Relaxed structures from a DFT study of P on O's site in Y3Al5O12 (Ia-3d)

They can include metastable forms and reference structures, such as a clean host or a free molecule. Learned potentials proposed many of the starting structures, and made any amorphous part.

A periodic cell (Al20O47PY12, charge +2, net moment 1 μB), relaxed in HSE06:
80
Lattice="6.0052 6.0052 -6.0052 6.0052 6.0052 6.0052 6.0052 -6.0052 -6.0052" pbc="T T T"
O 11.623 0.603 -10.252
Al 10.466 -0.031 -9.094
Al 9.053 2.97 -9.012
O 13.246 2.403 -8.654
O 9.36 1.181 -8.445
Al 12.046 3.025 -7.529
O 8.4 3.395 -7.225
O 7.814 -0.357 -6.619
O 6.606 -4.238 -6.396
O 11.321 1.849 -6.439
O 12.68 4.225 -6.363
Al 11.908 0.018 -6.236
Al 9.02 -1.463 -5.962
Al 6.024 -0.025 -6.02
Y 8.97 1.517 -6.013
Al 8.994 4.516 -6.003
Y 15.024 4.546 -6.013
Al 17.994 6.015 -5.99
O 6.597 1.789 -5.635
O 10.259 -0.309 -5.377
O 7.798 5.664 -5.428
O 13.804 6.38 -5.392
O 8.418 -2.61 -4.777
O 9.519 3.386 -4.77
Y 6.022 -3.009 -4.532
Al 5.979 3 -4.506
Y 11.706 3.304 -4.549
O 6.399 -0.607 -4.235
O 11.625 5.49 -4.208
O 15.327 4.717 -3.662
O 8.642 1.209 -3.61
O 9.37 7.235 -3.571
O 4.737 2.41 -3.389
O 7.189 3.597 -3.364
O 13.226 8.426 -3.371
Y 7.5 5.981 -3.072
Al 8.997 -2.983 -3.006
Y 4.578 -0.021 -3.026
Al 7.512 0.006 -3.014
Y 10.471 -0.007 -2.971
Al 8.955 2.985 -2.976
Al 10.492 6.033 -2.963
Y 13.498 6.026 -3
Al 3.022 3.001 -2.842
O 4.84 -2.403 -2.664
O 10.77 2.368 -2.66
O 13.215 3.555 -2.706
O 8.66 -1.186 -2.39
O 9.382 4.777 -2.414
O 2.806 1.184 -2.163
O 5.592 5.376 -1.883
O 6.384 0.619 -1.801
O 11.64 6.626 -1.776
Y 5.999 3.007 -1.506
Al 12.015 2.961 -1.535
Y 12.01 8.992 -1.497
O 8.375 2.639 -1.203
O 3.635 3.425 -1.162
O 9.603 8.688 -1.171
O 7.794 6.341 -0.736
O 10.189 0.356 -0.62
O 4.271 -0.422 -0.546
O 11.43 4.196 -0.403
Al 9.07 7.402 -0.159
Al 6.035 0.054 -0.02
Al 8.997 1.509 0.001
Y 9.01 4.469 0.004
Y 3.082 1.523 0.086
O 5.426 1.824 0.363
O 6.577 4.293 0.364
O 11.386 10.227 0.376
O 10.227 6.324 0.567
O 9.623 2.635 1.197
O 8.185 8.171 1.259
Al 6.014 3.049 1.506
P 7.051 7.009 1.671
O 8.737 4.745 2.494
O 4.786 3.628 2.647
Al 7.758 5.837 3.436
O 6.321 5.357 4.247

A periodic cell (Al20O47PY12, charge +1), relaxed in HSE06:
80
Lattice="6.0052 6.0052 -6.0052 6.0052 6.0052 6.0052 6.0052 -6.0052 -6.0052" pbc="T T T"
Al 11.993 0.001 -11.992
O 11.622 0.598 -10.248
Al 10.471 -0.043 -9.082
Al 9.049 2.961 -9.006
O 13.247 2.425 -8.66
O 9.36 1.171 -8.449
Al 12.045 3.028 -7.526
O 8.403 3.36 -7.215
O 7.819 -0.354 -6.606
O 11.317 1.853 -6.451
O 6.6 -4.237 -6.394
O 12.671 4.233 -6.364
Al 11.985 0.008 -6.203
Al 9.032 -1.469 -5.971
Al 6.016 -0.022 -6.009
Y 9.001 1.503 -6.009
Al 8.99 4.505 -6.011
Y 15.019 4.537 -6.017
O 6.591 1.783 -5.631
O 10.274 -0.329 -5.38
O 7.799 5.657 -5.43
O 13.805 6.379 -5.396
O 8.423 -2.613 -4.784
O 9.519 3.381 -4.773
O 14.152 2.204 -4.735
Y 6.018 -3.006 -4.527
Al 5.971 2.99 -4.506
Y 11.718 3.283 -4.526
P 12.925 1.001 -4.312
O 6.399 -0.606 -4.226
O 11.63 5.505 -4.203
O 15.328 4.715 -3.667
O 8.649 1.209 -3.611
O 9.372 7.241 -3.58
O 4.726 2.399 -3.398
O 7.181 3.591 -3.367
O 13.222 8.412 -3.369
Y 7.503 5.982 -3.067
Al 9.006 -2.978 -3.005
Y 4.565 -0.028 -3.022
Al 7.523 0.003 -3.012
Y 10.514 0.049 -2.971
Al 8.952 2.997 -2.97
Al 10.489 6.038 -2.962
Y 13.498 6.011 -2.989
Al 2.987 2.979 -2.877
O 4.838 -2.409 -2.665
O 13.206 3.608 -2.671
O 10.713 2.426 -2.602
O 8.68 -1.18 -2.393
O 9.38 4.78 -2.431
O 2.797 1.174 -2.176
O 5.596 5.371 -1.868
O 6.384 0.611 -1.803
O 11.639 6.619 -1.768
Y 5.988 2.999 -1.511
Al 12.004 2.974 -1.528
Y 12.005 8.988 -1.493
O 8.359 2.637 -1.2
O 3.62 3.412 -1.181
O 9.592 8.674 -1.157
O 7.831 6.325 -0.844
O 4.264 -0.427 -0.551
O 10.194 0.356 -0.616
O 11.43 4.205 -0.382
Al 9.014 7.402 -0.12
Al 6.031 0.046 -0.016
Al 8.997 1.51 -0.004
Y 8.981 4.482 0.013
Y 3.071 1.517 0.071
O 6.597 4.229 0.328
O 5.41 1.811 0.358
O 11.38 10.221 0.384
O 10.206 6.326 0.582
O 9.62 2.632 1.197
Al 6.015 3.03 1.501
O 8.737 4.726 2.516
O 4.796 3.617 2.647
Al 7.719 5.855 3.378
O 6.335 5.327 4.272

A periodic cell (Al20O47PY12, net moment 1 μB), relaxed in HSE06:
80
Lattice="6.0052 6.0052 -6.0052 6.0052 6.0052 6.0052 6.0052 -6.0052 -6.0052" pbc="T T T"
Al 11.997 -0.011 -11.975
O 11.641 0.621 -10.239
Al 10.488 -0.004 -9.067
Al 9.048 2.971 -9.006
O 13.245 2.418 -8.67
O 9.366 1.2 -8.435
Al 12.039 3.022 -7.536
O 8.417 3.365 -7.209
O 7.794 -0.352 -6.627
O 11.32 1.835 -6.474
O 6.607 -4.236 -6.398
O 12.637 4.239 -6.387
Al 11.953 -0.025 -6.211
Al 8.997 -1.494 -6.025
Y 9.014 1.496 -6.003
Al 9.003 4.503 -5.998
Y 15.009 4.485 -5.982
O 6.601 1.782 -5.636
O 10.224 -0.364 -5.455
O 7.809 5.652 -5.406
O 13.802 6.374 -5.403
O 8.413 -2.623 -4.805
O 14.457 2.598 -4.794
O 9.562 3.378 -4.774
Y 6.019 -3.003 -4.533
Al 5.994 2.985 -4.499
Y 11.807 3.247 -4.526
P 12.684 0.839 -4.256
O 6.398 -0.602 -4.233
O 11.636 5.498 -4.208
O 8.654 1.202 -3.609
O 15.354 4.786 -3.629
O 9.38 7.239 -3.608
O 4.786 2.38 -3.369
O 7.211 3.593 -3.372
O 13.218 8.42 -3.37
Al 9.014 -2.987 -3.012
Y 4.554 -0.013 -3.029
Al 7.522 -0.005 -3.015
Al 8.977 3.001 -2.975
Y 7.519 6.003 -3.046
Al 10.495 6.041 -2.974
Y 13.509 6.016 -2.994
Y 10.503 0.02 -2.926
O 4.84 -2.404 -2.676
O 13.202 3.63 -2.668
O 10.719 2.445 -2.589
O 8.655 -1.203 -2.394
O 9.377 4.797 -2.421
O 2.774 1.161 -2.226
O 5.619 5.367 -1.884
O 6.386 0.604 -1.805
O 11.641 6.616 -1.776
Y 5.998 2.979 -1.523
Al 12.011 2.983 -1.528
Y 11.99 8.983 -1.49
O 8.376 2.632 -1.206
O 3.6 3.387 -1.226
O 9.621 8.65 -1.219
O 7.832 6.367 -0.791
O 4.252 -0.411 -0.565
O 10.211 0.353 -0.6
O 11.425 4.208 -0.377
Al 6.025 0.039 -0.018
Y 3.056 1.515 0.029
Al 9.003 1.501 -0.006
Y 8.977 4.505 0.005
Al 12.011 5.991 -0.01
Al 9.002 7.479 -0.044
O 6.611 4.196 0.287
O 5.406 1.808 0.354
O 11.379 10.21 0.41
O 10.205 6.343 0.59
O 9.616 2.632 1.195
Al 6.017 3.036 1.488
O 8.737 4.725 2.499
O 4.799 3.629 2.628
Al 8.994 8.989 3.013
Al 7.691 5.833 3.364
O 6.356 5.29 4.334

A periodic cell (Al20O47PY12, charge -1), relaxed in HSE06:
80
Lattice="6.0052 6.0052 -6.0052 6.0052 6.0052 6.0052 6.0052 -6.0052 -6.0052" pbc="T T T"
O 11.641 0.63 -10.233
Al 10.492 0.018 -9.048
Al 9.038 2.974 -8.993
O 13.233 2.415 -8.675
O 9.358 1.213 -8.428
Al 12.03 3.014 -7.535
O 8.412 3.349 -7.196
O 7.761 -0.356 -6.638
O 11.293 1.823 -6.5
O 6.609 -4.233 -6.394
O 12.63 4.228 -6.389
Al 11.917 -0.041 -6.195
Al 8.956 -1.511 -6.046
Y 9.011 1.485 -5.996
Al 9.003 4.494 -5.995
Y 15.024 4.5 -6.006
Al 5.997 5.992 -5.965
O 6.583 1.778 -5.632
O 10.175 -0.392 -5.504
O 7.812 5.645 -5.394
O 13.801 6.383 -5.409
O 8.393 -2.634 -4.81
O 14.602 2.74 -4.798
O 9.573 3.369 -4.777
Y 6.012 -3.001 -4.531
Al 5.985 2.982 -4.492
Y 11.841 3.205 -4.525
P 12.666 0.796 -4.286
O 6.393 -0.598 -4.234
O 11.639 5.492 -4.206
O 8.654 1.2 -3.612
O 15.359 4.823 -3.59
O 9.378 7.234 -3.617
O 7.216 3.586 -3.377
O 13.208 8.417 -3.362
O 4.804 2.37 -3.344
Al 9.006 -2.997 -3
Y 4.542 -0.016 -3.02
Al 7.528 -0.013 -3.016
Al 8.988 3.001 -2.98
Y 7.521 5.999 -3.037
Al 10.491 6.035 -2.979
Y 13.506 6.013 -2.997
Y 10.542 0.026 -2.948
O 4.837 -2.402 -2.675
O 13.207 3.631 -2.657
O 10.72 2.456 -2.582
O 8.645 -1.22 -2.4
O 9.379 4.789 -2.431
O 2.775 1.154 -2.218
O 5.617 5.357 -1.881
O 6.392 0.591 -1.799
O 11.627 6.616 -1.776
Y 6.009 2.963 -1.52
Al 12.01 2.985 -1.526
Y 11.97 8.981 -1.482
O 8.379 2.632 -1.21
O 3.591 3.373 -1.228
O 9.595 8.623 -1.217
O 7.839 6.355 -0.837
O 4.252 -0.419 -0.562
O 10.228 0.374 -0.596
O 11.414 4.208 -0.374
Al 6.023 0.023 -0.011
Y 3.05 1.505 0.023
Al 9.009 1.509 -0.007
Y 8.947 4.523 0.018
Al 11.986 5.995 -0.009
Al 8.927 7.488 0.023
O 6.611 4.166 0.278
O 5.4 1.797 0.359
O 11.378 10.213 0.423
O 10.181 6.346 0.605
O 9.607 2.635 1.202
Al 6.008 3.031 1.493
O 8.733 4.714 2.519
O 4.789 3.611 2.632
Al 9.005 9.004 3.002
Al 7.66 5.853 3.327
O 6.375 5.276 4.365

A periodic cell (Al20O47PY12, charge +5), relaxed in DD-RSH-CAM:
80
Lattice="6.0052 6.0052 -6.0052 6.0052 6.0052 6.0052 6.0052 -6.0052 -6.0052" pbc="T T T"
O 11.615 0.627 -10.247
Al 10.47 0.109 -9.062
O 13.226 2.388 -8.655
O 9.364 1.311 -8.396
Al 12.053 2.991 -7.513
O 8.362 3.728 -7.341
O 7.817 -0.363 -6.677
O 6.56 -4.268 -6.385
O 12.625 4.219 -6.355
Al 11.917 -0.045 -6.251
O 11.442 1.804 -6.304
Y 14.966 4.583 -6.077
Al 9.003 -1.463 -5.978
Y 8.939 1.497 -6.008
Al 17.94 6.011 -5.976
Al 8.996 4.598 -5.943
O 6.628 1.82 -5.672
O 10.242 -0.298 -5.403
O 7.762 5.693 -5.432
O 13.768 6.421 -5.428
O 8.4 -2.6 -4.79
O 9.478 3.375 -4.835
Y 11.612 3.294 -4.606
Y 6.048 -3.001 -4.53
Al 6.036 3.02 -4.515
O 6.397 -0.584 -4.262
O 11.63 5.442 -4.183
O 8.631 1.213 -3.618
O 15.265 4.914 -3.616
O 9.348 7.225 -3.583
P 13.518 1.583 -3.462
O 7.209 3.603 -3.362
O 4.809 2.454 -3.336
O 13.203 8.532 -3.341
Al 3.133 -3.027 -3.127
Y 4.599 -0.043 -3.115
Y 7.475 5.987 -3.059
Y 13.456 6.307 -3.095
Al 8.95 -2.989 -3.007
Al 7.504 0.011 -3.028
Y 10.445 -0.041 -3
Al 8.93 2.989 -2.984
Al 10.47 6.021 -2.97
Al 3.345 3.34 -2.904
O 10.753 2.405 -2.703
O 13.305 3.014 -2.728
O 4.844 -2.406 -2.649
O 8.626 -1.191 -2.397
O 2.448 0.873 -2.421
O 9.351 4.79 -2.429
O 5.555 5.399 -1.893
O 6.355 0.597 -1.825
O 11.627 6.646 -1.81
Al 11.889 2.884 -1.47
Y 6.093 2.954 -1.473
Y 11.796 8.948 -1.462
O 8.385 2.648 -1.217
O 3.591 3.375 -1.174
O 9.506 8.666 -1.139
O 4.211 -0.322 -0.568
O 10.167 0.357 -0.636
O 7.727 6.353 -0.562
O 11.463 4.206 -0.446
Al 12.04 5.979 -0.055
Al 9.027 7.396 -0.074
Al 6.007 0.065 -0.045
Al 8.993 1.511 -0.034
Y 9.01 4.484 -0.022
Y 3.055 1.54 0.156
O 5.423 1.819 0.386
O 6.519 4.297 0.374
O 11.341 10.216 0.402
O 10.254 6.332 0.538
O 9.648 2.604 1.154
Al 5.958 3.071 1.512
O 8.479 8.259 1.463
O 8.743 4.71 2.309
O 4.718 3.596 2.642
Al 7.807 5.117 3.683
O 6.212 5.322 4.202

A periodic cell (Al20O47PY12, charge +4, net moment 1 μB), relaxed in DD-RSH-CAM:
80
Lattice="6.0052 6.0052 -6.0052 6.0052 6.0052 6.0052 6.0052 -6.0052 -6.0052" pbc="T T T"
O 11.64 0.639 -10.242
Al 10.487 0.083 -9.069
Al 9.107 -2.683 -8.865
O 13.246 2.414 -8.623
O 9.368 1.261 -8.378
Al 12.061 2.993 -7.472
O 8.349 3.685 -7.244
O 7.825 -0.316 -6.589
O 6.629 -4.219 -6.388
O 12.603 4.26 -6.35
Al 11.94 -0.048 -6.236
O 11.512 1.793 -6.248
Al 6.03 -0.019 -6.018
Y 8.967 1.527 -5.964
Y 15.001 4.588 -6.049
Al 9.011 -1.44 -5.944
Al 9.041 4.596 -5.885
O 6.583 1.816 -5.628
O 10.268 -0.293 -5.384
O 7.787 5.7 -5.418
O 13.784 6.413 -5.419
O 9.569 3.392 -4.786
O 8.411 -2.569 -4.748
Y 6.04 -2.993 -4.51
Al 5.963 3.027 -4.489
Y 11.773 3.305 -4.486
O 6.384 -0.573 -4.217
O 11.587 5.506 -4.234
O 15.331 4.89 -3.652
O 8.653 1.225 -3.603
O 9.349 7.246 -3.569
O 7.188 3.587 -3.36
O 4.685 2.473 -3.335
O 13.223 8.483 -3.322
Al 3.128 -3.082 -3.114
Y 4.593 0.003 -3.088
Al 8.969 -2.959 -2.986
Al 7.514 0.03 -3.007
Y 10.475 -0.004 -2.958
Al 8.967 2.999 -2.967
Y 7.487 5.989 -3.037
Al 10.474 6.04 -2.973
Y 13.471 6.143 -3.025
O 13.269 3.592 -2.678
O 4.839 -2.467 -2.613
O 10.796 2.42 -2.643
O 8.649 -1.162 -2.376
O 9.365 4.797 -2.428
O 5.57 5.402 -1.88
O 6.359 0.634 -1.817
O 11.623 6.624 -1.784
Y 6.036 2.989 -1.483
Al 12.039 2.993 -1.507
Y 11.849 8.943 -1.461
O 8.384 2.654 -1.21
O 9.547 8.683 -1.154
O 3.566 3.389 -1.146
O 4.143 -0.282 -0.658
O 7.763 6.326 -0.656
O 10.193 0.368 -0.618
O 11.457 4.218 -0.381
Al 9.029 7.402 -0.136
Al 11.963 0.036 0.025
Al 6.021 0.087 -0.036
Al 8.997 1.511 -0.033
Y 9.031 4.472 -0.01
Y 3.043 1.569 0.181
O 5.421 1.839 0.382
O 6.548 4.292 0.381
O 11.357 10.236 0.392
O 10.221 6.351 0.565
O 9.647 2.594 1.165
O 8.299 8.275 1.325
Al 5.997 3.06 1.53
P 7.491 7.164 2.156
O 8.784 4.67 2.408
O 4.752 3.607 2.653
O 8.38 6.946 3.455
Al 7.893 5.131 3.801
O 6.268 5.34 4.221

A periodic cell (Al20O47PY12, charge +3), relaxed in DD-RSH-CAM:
80
Lattice="6.0052 6.0052 -6.0052 6.0052 6.0052 6.0052 6.0052 -6.0052 -6.0052" pbc="T T T"
O 11.619 0.589 -10.247
Al 10.494 -0.09 -9.063
Al 9.059 2.782 -8.965
Al 14.975 3.019 -8.98
O 13.189 2.436 -8.674
O 9.377 1.099 -8.427
Al 11.998 3.01 -7.527
O 8.453 3.375 -7.288
O 7.808 -0.373 -6.572
O 11.416 1.809 -6.364
O 12.665 4.198 -6.377
Al 9.002 4.522 -6.065
Al 6.026 0.005 -6.016
Y 8.978 1.501 -5.982
Y 14.997 4.548 -6.031
Al 9.023 -1.461 -5.926
Al 17.864 5.894 -5.904
O 6.616 1.8 -5.655
O 7.797 5.719 -5.564
O 10.262 -0.316 -5.363
O 13.79 6.364 -5.382
O 8.401 -2.636 -4.769
O 9.536 3.385 -4.826
Y 11.794 3.215 -4.562
Y 6.007 -2.975 -4.52
Al 5.977 2.952 -4.495
O 6.334 -0.604 -4.212
O 11.632 5.416 -4.21
O 8.627 1.188 -3.622
O 15.34 4.689 -3.631
O 9.372 7.217 -3.522
O 4.74 2.391 -3.367
O 7.199 3.576 -3.387
O 13.272 8.463 -3.36
Y 7.509 5.964 -3.061
Y 10.457 -0.062 -3.021
Y 4.46 0.038 -3.021
Al 7.478 -0.001 -3.019
Al 8.966 2.965 -3.033
Al 10.514 6.002 -2.977
Y 13.495 5.971 -2.999
O 4.738 -2.412 -2.676
O 10.789 2.369 -2.727
Al 3.082 3.054 -2.749
O 13.235 3.555 -2.683
O 9.404 4.744 -2.46
O 8.646 -1.187 -2.413
O 2.866 1.313 -2.025
O 5.633 5.378 -1.869
O 6.356 0.597 -1.807
O 11.678 6.597 -1.814
Al 11.94 3.062 -1.587
Y 6.056 2.971 -1.503
Y 12.03 9.013 -1.503
O 8.425 2.61 -1.234
O 9.543 8.696 -1.163
O 3.708 3.467 -1.097
O 7.834 6.295 -0.814
O 4.291 -0.418 -0.552
O 12.559 1.718 -0.611
O 10.15 0.355 -0.533
O 11.423 4.185 -0.386
Al 5.976 5.963 -0.175
Al 9.037 7.386 -0.168
Y 9.041 4.488 -0.118
Al 6.046 0.003 -0.028
Al 8.962 1.521 0.033
Y 3.287 1.546 0.207
O 6.59 4.205 0.3
O 5.493 1.784 0.404
O 11.345 10.174 0.43
O 10.278 6.357 0.469
O 9.545 2.697 1.235
O 8.106 7.945 1.299
Al 6.061 3.045 1.509
P 7.306 6.583 1.826
O 8.392 5.442 2.02
O 4.797 3.583 2.633
Al 7.279 6.691 4.122
O 6.22 5.347 4.337

A periodic cell (Al20O47PY12, charge +2, net moment 1 μB), relaxed in DD-RSH-CAM:
80
Lattice="6.0052 6.0052 -6.0052 6.0052 6.0052 6.0052 6.0052 -6.0052 -6.0052" pbc="T T T"
O 11.625 0.587 -10.252
Al 10.464 -0.026 -9.095
Al 9.053 2.975 -9.01
O 13.247 2.417 -8.657
O 9.353 1.182 -8.465
Al 12.044 3.02 -7.531
O 8.413 3.384 -7.214
O 7.816 -0.354 -6.602
O 6.587 -4.236 -6.391
O 11.329 1.844 -6.447
O 12.664 4.218 -6.361
Al 11.897 0.013 -6.247
Al 9.019 -1.464 -5.959
Al 6.023 -0.024 -6.02
Y 8.968 1.517 -6.012
Al 8.992 4.515 -6.002
Y 15.023 4.546 -6.019
Al 17.998 6.016 -5.989
O 6.58 1.792 -5.638
O 10.253 -0.308 -5.393
O 7.804 5.667 -5.437
O 13.806 6.377 -5.409
O 8.433 -2.614 -4.777
O 9.508 3.383 -4.773
Y 11.689 3.314 -4.553
Y 6.021 -3.007 -4.53
Al 5.978 3.002 -4.508
O 6.397 -0.59 -4.231
O 11.63 5.498 -4.199
O 8.644 1.207 -3.594
O 15.325 4.723 -3.649
O 9.369 7.232 -3.558
O 4.739 2.428 -3.385
O 7.187 3.582 -3.362
O 13.221 8.443 -3.368
Y 7.498 5.979 -3.07
Al 8.997 -2.982 -3.006
Y 4.583 -0.022 -3.022
Al 7.512 0.006 -3.013
Y 10.464 -0.005 -2.959
Al 8.955 2.985 -2.976
Al 10.493 6.034 -2.965
Y 13.501 6.03 -3.003
Al 3.033 3.013 -2.823
O 4.844 -2.418 -2.668
O 10.771 2.39 -2.657
O 13.221 3.533 -2.705
O 8.66 -1.183 -2.4
O 9.38 4.781 -2.43
O 2.815 1.183 -2.166
O 5.59 5.387 -1.89
O 6.382 0.603 -1.8
O 11.645 6.612 -1.78
Y 6.002 3.004 -1.505
Al 12.018 2.963 -1.534
Y 12.011 8.996 -1.496
O 8.388 2.64 -1.203
O 3.627 3.425 -1.153
O 9.589 8.685 -1.167
O 7.795 6.33 -0.733
O 10.186 0.354 -0.608
O 4.27 -0.422 -0.523
O 11.45 4.195 -0.4
Al 9.068 7.392 -0.171
Al 6.036 0.052 -0.018
Al 8.997 1.51 0
Y 9.013 4.467 -0.005
Y 3.093 1.519 0.087
O 5.439 1.825 0.363
O 6.56 4.286 0.358
O 11.4 10.226 0.373
O 10.222 6.316 0.546
O 9.604 2.642 1.192
O 8.19 8.15 1.242
Al 6.012 3.049 1.508
P 7.049 7.025 1.665
O 8.747 4.746 2.525
O 4.788 3.617 2.65
Al 7.762 5.847 3.431
O 6.329 5.376 4.245

A periodic cell (Al20O47PY12, charge +1), relaxed in DD-RSH-CAM:
80
Lattice="6.0052 6.0052 -6.0052 6.0052 6.0052 6.0052 6.0052 -6.0052 -6.0052" pbc="T T T"
Al 11.996 0 -11.991
O 11.624 0.581 -10.249
Al 10.47 -0.039 -9.084
Al 9.049 2.967 -9.003
O 13.247 2.444 -8.664
O 9.355 1.172 -8.469
Al 12.043 3.028 -7.529
O 8.417 3.353 -7.205
O 7.821 -0.35 -6.592
O 11.325 1.852 -6.462
O 6.581 -4.235 -6.39
O 12.659 4.228 -6.363
Al 11.972 0.003 -6.214
Al 9.028 -1.47 -5.968
Al 6.013 -0.02 -6.01
Y 9.002 1.504 -6.011
Al 8.992 4.503 -6.008
Y 15.02 4.543 -6.025
O 6.569 1.785 -5.634
O 10.265 -0.329 -5.397
O 7.806 5.658 -5.439
O 13.806 6.379 -5.413
O 8.437 -2.617 -4.785
O 14.143 2.174 -4.753
O 9.514 3.377 -4.777
Y 6.018 -3.004 -4.526
Al 5.969 2.991 -4.507
Y 11.715 3.287 -4.528
P 12.924 0.998 -4.326
O 6.396 -0.588 -4.223
O 11.636 5.51 -4.195
O 15.327 4.718 -3.656
O 8.651 1.21 -3.595
O 9.371 7.237 -3.566
O 4.726 2.415 -3.394
O 7.18 3.574 -3.366
O 13.219 8.427 -3.365
Y 7.503 5.977 -3.065
Al 9.005 -2.977 -3.006
Y 4.567 -0.029 -3.019
Al 7.523 0.005 -3.012
Y 10.508 0.052 -2.96
Al 8.955 2.997 -2.97
Al 10.491 6.036 -2.964
Y 13.5 6.011 -2.99
Al 2.997 2.989 -2.854
O 4.843 -2.421 -2.67
O 13.214 3.589 -2.667
O 10.719 2.444 -2.602
O 9.379 4.781 -2.451
O 8.68 -1.176 -2.405
O 2.802 1.177 -2.179
O 5.593 5.381 -1.875
O 6.381 0.597 -1.803
O 11.641 6.605 -1.772
Y 5.994 2.995 -1.51
Al 12.008 2.976 -1.525
Y 12.008 8.993 -1.492
O 8.374 2.641 -1.2
O 3.614 3.412 -1.17
O 9.577 8.677 -1.152
O 7.834 6.318 -0.845
O 10.191 0.358 -0.604
O 4.264 -0.426 -0.53
O 11.45 4.204 -0.378
Al 9.012 7.396 -0.134
Al 6.032 0.041 -0.015
Al 8.996 1.513 -0.003
Y 8.977 4.48 0.006
Y 3.082 1.513 0.075
O 6.584 4.219 0.322
O 5.423 1.809 0.358
O 11.393 10.22 0.383
O 10.197 6.319 0.564
O 9.601 2.641 1.193
Al 6.015 3.028 1.503
O 4.799 3.603 2.649
O 8.744 4.73 2.553
Al 7.719 5.868 3.381
O 6.339 5.345 4.274

A periodic cell (Al20O47PY12, net moment 1 μB), relaxed in DD-RSH-CAM:
80
Lattice="6.0052 6.0052 -6.0052 6.0052 6.0052 6.0052 6.0052 -6.0052 -6.0052" pbc="T T T"
O 11.643 0.609 -10.24
Al 10.488 -0.001 -9.072
Al 9.049 2.976 -9.004
O 13.245 2.435 -8.673
O 9.362 1.2 -8.457
Al 12.037 3.022 -7.538
O 8.433 3.361 -7.201
O 7.793 -0.35 -6.62
O 11.327 1.835 -6.484
O 6.59 -4.233 -6.396
O 12.623 4.232 -6.381
Al 11.939 -0.031 -6.229
Al 8.993 -1.497 -6.034
Y 9.018 1.494 -6.006
Al 9.005 4.502 -5.993
Y 15.008 4.482 -5.976
Al 5.997 5.992 -5.965
O 6.584 1.785 -5.64
O 10.217 -0.365 -5.495
O 7.815 5.654 -5.411
O 13.802 6.373 -5.417
O 8.425 -2.625 -4.812
O 14.491 2.594 -4.794
O 9.556 3.374 -4.775
Y 6.021 -3.001 -4.533
Al 5.995 2.984 -4.498
Y 11.795 3.257 -4.523
P 12.657 0.817 -4.257
O 6.397 -0.585 -4.232
O 11.638 5.503 -4.202
O 8.657 1.199 -3.593
O 15.353 4.791 -3.62
O 9.38 7.24 -3.595
O 4.794 2.39 -3.365
O 7.212 3.575 -3.37
O 13.214 8.437 -3.366
Al 9.014 -2.985 -3.014
Y 4.557 -0.014 -3.03
Al 7.52 -0.003 -3.015
Al 2.995 2.986 -2.995
Al 8.979 3.002 -2.973
Y 7.522 6.008 -3.042
Al 10.496 6.043 -2.975
Y 13.509 6.015 -2.993
Y 10.483 0.02 -2.889
O 4.845 -2.416 -2.681
O 13.201 3.614 -2.671
O 10.719 2.467 -2.586
O 8.65 -1.202 -2.407
O 9.375 4.803 -2.437
O 2.776 1.153 -2.229
O 5.621 5.381 -1.894
O 6.383 0.59 -1.805
O 11.642 6.607 -1.78
Y 6.003 2.971 -1.524
Al 12.012 2.987 -1.526
Y 11.989 8.988 -1.49
O 8.389 2.633 -1.205
O 3.586 3.382 -1.229
O 9.611 8.655 -1.22
O 7.839 6.366 -0.782
O 10.208 0.353 -0.585
O 4.251 -0.409 -0.543
O 11.444 4.208 -0.374
Al 6.025 0.035 -0.016
Y 3.064 1.514 0.027
Al 9 1.503 -0.003
Y 8.975 4.502 -0.005
Al 12.011 5.992 -0.012
Al 9.01 7.481 -0.048
O 6.598 4.189 0.28
O 5.419 1.807 0.354
O 11.393 10.209 0.413
O 10.201 6.334 0.575
O 9.599 2.639 1.191
Al 6.015 3.036 1.488
O 8.742 4.728 2.53
O 4.801 3.622 2.629
Al 7.693 5.836 3.372
O 6.362 5.304 4.343

A periodic cell (Al20O47PY12, charge -1), relaxed in DD-RSH-CAM:
80
Lattice="6.0052 6.0052 -6.0052 6.0052 6.0052 6.0052 6.0052 -6.0052 -6.0052" pbc="T T T"
O 11.645 0.616 -10.232
Al 10.493 0.02 -9.05
Al 9.038 2.978 -8.993
O 13.232 2.431 -8.678
O 9.355 1.214 -8.45
Al 12.028 3.016 -7.539
O 8.429 3.346 -7.189
O 7.76 -0.353 -6.629
O 11.296 1.827 -6.51
O 6.594 -4.229 -6.392
O 12.619 4.218 -6.381
Al 11.901 -0.043 -6.203
Al 8.953 -1.513 -6.055
Y 9.012 1.485 -5.999
Al 9.002 4.493 -5.991
Y 15.025 4.494 -5.999
Al 6.002 5.991 -5.963
O 6.565 1.781 -5.636
O 10.167 -0.391 -5.543
O 7.818 5.648 -5.4
O 13.802 6.377 -5.422
O 8.404 -2.636 -4.819
O 14.642 2.729 -4.797
O 9.561 3.365 -4.777
Y 6.015 -3.002 -4.533
Al 5.987 2.981 -4.491
Y 11.827 3.206 -4.521
P 12.634 0.791 -4.288
O 6.39 -0.583 -4.231
O 11.643 5.498 -4.199
O 8.656 1.197 -3.594
O 15.36 4.827 -3.58
O 9.377 7.233 -3.603
O 7.215 3.568 -3.372
O 13.204 8.432 -3.361
O 4.816 2.38 -3.336
Al 9.006 -2.995 -3.003
Y 4.541 -0.016 -3.02
Al 7.526 -0.012 -3.015
Al 3.008 3.002 -3.006
Al 8.988 3.003 -2.976
Y 7.524 6.003 -3.031
Al 10.492 6.037 -2.979
Y 13.507 6.011 -2.994
Y 10.527 0.027 -2.916
O 4.842 -2.412 -2.683
O 13.207 3.615 -2.661
O 10.72 2.477 -2.576
O 8.641 -1.219 -2.413
O 9.375 4.794 -2.449
O 2.777 1.144 -2.223
O 5.622 5.375 -1.886
O 6.387 0.575 -1.799
O 11.629 6.604 -1.78
Y 6.015 2.958 -1.52
Al 12.012 2.99 -1.523
Y 11.973 8.986 -1.485
O 8.39 2.634 -1.206
O 3.575 3.367 -1.23
O 9.588 8.634 -1.22
O 7.852 6.357 -0.828
O 10.223 0.371 -0.576
O 4.251 -0.419 -0.54
O 11.435 4.207 -0.368
Al 6.023 0.017 -0.008
Y 3.056 1.502 0.021
Al 9.005 1.508 -0.004
Y 8.942 4.522 0.013
Al 11.987 5.995 -0.011
Al 8.947 7.491 0.013
O 6.597 4.159 0.271
O 5.413 1.795 0.356
O 11.394 10.212 0.424
O 10.179 6.336 0.594
O 9.59 2.642 1.197
Al 6.006 3.029 1.491
O 8.736 4.718 2.543
O 4.79 3.6 2.631
Al 7.657 5.857 3.323
O 6.379 5.293 4.369
